Relaxed structures: YB2C2

In YB2C2, one B atom in 16 was replaced by S or Cl. All runs used one cell of 40 atoms, in which the atoms and the lattice relaxed.

S substituting for B in YB2C2 (P4/mbm), 1 in 16, relaxed in PBEsol (GPAW):
40
Lattice="-5.3427 5.3427 0 -5.3416 -5.3416 0.0236 5.3265 -0.0162 7.0981" pbc="T T T"
C -7.183 0.826 1.349
B -3.412 -4.609 1.685
C -0.794 -1.726 1.733
B -7.275 -0.746 1.685
C -4.392 1.873 1.733
B -4.563 3.446 1.698
C -3.501 4.508 1.72
C -4.47 -3.532 1.801
B -4.608 -1.942 1.775
C -6.198 -1.803 1.801
C -3.532 -0.866 1.82
B -1.943 -0.721 1.829
B -3.388 0.724 1.829
C -1.802 0.864 1.8
B -0.724 1.942 1.796
S -6.123 1.886 2.173
Y 0.014 -0.008 3.53
Y -2.674 2.68 3.53
Y -2.801 -2.643 3.699
Y -5.309 -0.135 3.699
C -1.818 -4.494 5.333
B 0.71 -1.967 5.32
C -0.883 -1.827 5.349
C -3.552 -0.885 5.34
C 1.789 -0.888 5.288
B -1.951 -0.738 5.313
B -3.404 0.715 5.313
B 1.927 0.703 5.319
C -1.817 0.849 5.267
C -4.493 1.783 5.349
B -0.747 1.919 5.328
B -1.963 4.593 5.319
B -0.744 -3.42 5.383
B -4.636 -1.97 5.427
C 0.849 1.78 5.365
C -0.887 3.515 5.365
Y 2.61 -2.675 7.048
Y 0.001 -0.066 7.048
Y -0.025 -5.352 7.112
Y -2.676 -2.701 7.112
